Relaxed structures: Pd2Au8Ag

The outermost plane of Au on both faces of a (110) film of Pd2Au8Ag was replaced by Ni, Cu or Hg. The film has 22 atoms in its cell. They relaxed, at the in-plane lattice that an earlier step gave it.

A (110) film of Pd2Au8Ag, about 8 Å thick (on the ordered crystal's own axes), relaxed in PBEsol:
22
Lattice="6.3937 0.007 0 -1.947 7.2782 0 0 0 20.4053" pbc="T T F"
Au -0.069 7.194 6.652
Au 3.793 6 6.967
Pd 1.272 4.841 7.338
Au 5.123 3.657 7.58
Au 2.581 2.425 7.789
Ag -0.022 1.242 8.129
Au 1.919 7.245 8.568
Au -0.66 5.979 9.03
Pd 3.164 4.724 9.345
Au 0.682 3.496 9.694
Au 4.472 2.304 10.009
Au 1.925 1.071 10.396
Au 3.768 7.158 10.712
Pd 1.286 5.93 11.06
Au 5.11 4.675 11.375
Au 2.531 3.408 11.837
Ag 0.026 2.126 12.276
Au 3.817 0.95 12.617
Au -0.673 6.997 12.825
Pd 3.178 5.813 13.067
Au 0.657 4.654 13.438
Au 4.519 3.46 13.754

A (110) film of Pd2Au8Ag, about 8 Å thick (on the ordered crystal's own axes), relaxed in r2SCAN:
22
Lattice="6.3937 0.007 0 -1.947 7.2782 0 0 0 20.4053" pbc="T T F"
Au -0.058 7.182 6.569
Au 3.782 6 6.884
Pd 1.272 4.827 7.265
Au 5.13 3.655 7.493
Au 2.591 2.423 7.701
Ag -0.016 1.242 8.069
Au 1.918 7.236 8.543
Au -0.66 5.978 9.005
Pd 3.174 4.72 9.313
Au 0.689 3.496 9.673
Au 4.475 2.305 9.986
Au 1.922 1.07 10.419
Au 3.762 7.158 10.732
Pd 1.277 5.933 11.092
Au 5.111 4.675 11.401
Au 2.532 3.418 11.862
Ag 0.019 2.126 12.336
Au 3.807 0.953 12.704
Au -0.68 6.998 12.913
Pd 3.179 5.827 13.141
Au 0.668 4.654 13.521
Au 4.508 3.471 13.836

A (110) film of Pd2Au8Ag, about 8 Å thick (on the ordered crystal's own axes), with Ni for the outermost Au, spin-polarized, relaxed in PBEsol:
22
Lattice="6.3937 0.007 0 -1.947 7.2782 0 0 0 20.1027" pbc="T T F"
Au 3.876 6.051 6.84
Ni -0.062 7.172 6.808
Pd 1.249 4.889 7.195
Au 5.099 3.663 7.437
Au 2.548 2.37 7.635
Ag -0.016 1.249 7.967
Au 1.929 7.245 8.405
Au -0.647 5.998 8.91
Pd 3.149 4.724 9.173
Au 0.68 3.501 9.528
Au 4.47 2.298 9.852
Au 1.928 1.077 10.25
Au 3.77 7.153 10.575
Pd 1.302 5.93 10.929
Au 5.097 4.655 11.193
Au 2.521 3.409 11.698
Ag 0.019 2.119 12.136
Au 3.849 1.005 12.468
Au -0.649 6.99 12.666
Pd 3.202 5.765 12.908
Ni 4.512 3.481 13.295
Au 0.575 4.602 13.263

A (110) film of Pd2Au8Ag, about 8 Å thick (on the ordered crystal's own axes), with Ni for the outermost Au, spin-polarized, relaxed in r2SCAN (doubtful):
22
Lattice="6.3937 0.007 0 -1.947 7.2782 0 0 0 20.1027" pbc="T T F"
Ni -0.061 7.152 6.708
Au 3.854 6.053 6.753
Pd 1.246 4.864 7.123
Au 5.097 3.659 7.339
Au 2.554 2.369 7.538
Ag -0.019 1.256 7.903
Au 1.919 7.24 8.373
Au -0.648 5.988 8.87
Pd 3.161 4.727 9.147
Au 0.686 3.494 9.513
Au 4.472 2.307 9.833
Au 1.925 1.068 10.27
Au 3.765 7.16 10.59
Pd 1.29 5.926 10.956
Au 5.099 4.666 11.232
Au 2.532 3.413 11.73
Ag 0.022 2.113 12.199
Au 3.844 1.007 12.565
Au -0.646 6.994 12.763
Pd 3.205 5.79 12.98
Au 0.597 4.601 13.35
Ni 4.511 3.502 13.395

A (110) film of Pd2Au8Ag, about 8 Å thick (on the ordered crystal's own axes), with Cu for the outermost Au, relaxed in PBEsol:
22
Lattice="6.3937 0.007 0 -1.947 7.2782 0 0 0 20.1027" pbc="T T F"
Au 3.853 6.037 6.842
Cu -0.063 7.198 6.756
Pd 1.262 4.865 7.195
Au 5.11 3.654 7.431
Au 2.564 2.397 7.648
Ag -0.008 1.246 7.971
Au 1.917 7.251 8.397
Au -0.647 5.983 8.883
Pd 3.157 4.729 9.187
Au 0.68 3.5 9.541
Au 4.473 2.304 9.861
Au 1.924 1.072 10.242
Au 3.77 7.154 10.562
Pd 1.293 5.925 10.916
Au 5.097 4.671 11.219
Au 2.534 3.402 11.705
Ag 0.012 2.122 12.131
Au 3.833 0.978 12.455
Au -0.659 7 12.671
Pd 3.189 5.789 12.908
Cu 4.514 3.455 13.347
Au 0.597 4.617 13.26

A (110) film of Pd2Au8Ag, about 8 Å thick (on the ordered crystal's own axes), with Cu for the outermost Au, relaxed in r2SCAN:
22
Lattice="6.3937 0.007 0 -1.947 7.2782 0 0 0 20.1027" pbc="T T F"
Cu -0.052 7.168 6.695
Au 3.854 6.038 6.759
Pd 1.258 4.851 7.122
Au 5.112 3.647 7.342
Au 2.57 2.382 7.553
Ag -0.001 1.246 7.907
Au 1.917 7.239 8.369
Au -0.648 5.98 8.861
Pd 3.164 4.726 9.153
Au 0.687 3.497 9.518
Au 4.475 2.304 9.836
Au 1.922 1.071 10.267
Au 3.763 7.157 10.584
Pd 1.286 5.927 10.95
Au 5.098 4.673 11.241
Au 2.533 3.414 11.733
Ag 0.005 2.122 12.195
Au 3.827 0.994 12.55
Au -0.661 7.006 12.76
Pd 3.192 5.803 12.981
Au 0.597 4.615 13.344
Cu 4.503 3.486 13.407

A (110) film of Pd2Au8Ag, about 8 Å thick (on the ordered crystal's own axes), with Hg for the outermost Au, relaxed in PBEsol:
22
Lattice="6.3937 0.007 0 -1.947 7.2782 0 0 0 20.1027" pbc="T T F"
Hg -0.023 7.177 6.274
Au 3.779 5.989 6.834
Pd 1.271 4.843 7.207
Au 5.127 3.649 7.434
Au 2.597 2.433 7.66
Ag 0.001 1.223 7.975
Au 1.907 7.257 8.411
Au -0.654 6.002 8.854
Pd 3.174 4.732 9.213
Au 0.669 3.497 9.542
Au 4.481 2.305 9.872
Au 1.917 1.07 10.231
Au 3.782 7.157 10.561
Pd 1.276 5.922 10.89
Au 5.105 4.651 11.248
Au 2.543 3.396 11.692
Ag 0.002 2.146 12.127
Au 3.801 0.942 12.442
Au -0.676 7.004 12.669
Pd 3.18 5.811 12.895
Au 0.671 4.665 13.268
Hg 4.473 3.476 13.829

A (110) film of Pd2Au8Ag, about 8 Å thick (on the ordered crystal's own axes), with Hg for the outermost Au, relaxed in r2SCAN:
22
Lattice="6.3937 0.007 0 -1.947 7.2782 0 0 0 20.1027" pbc="T T F"
Hg -0.001 7.164 6.154
Au 3.767 5.984 6.753
Pd 1.264 4.832 7.135
Au 5.132 3.642 7.352
Au 2.607 2.428 7.586
Ag 0.009 1.218 7.918
Au 1.909 7.247 8.39
Au -0.655 6.004 8.827
Pd 3.182 4.734 9.18
Au 0.672 3.499 9.514
Au 4.484 2.306 9.861
Au 1.913 1.069 10.242
Au 3.779 7.155 10.589
Pd 1.268 5.919 10.922
Au 5.105 4.65 11.275
Au 2.541 3.407 11.713
Ag -0.005 2.151 12.185
Au 3.79 0.947 12.517
Au -0.682 7.012 12.751
Pd 3.186 5.822 12.968
Au 0.683 4.67 13.349
Hg 4.452 3.489 13.948
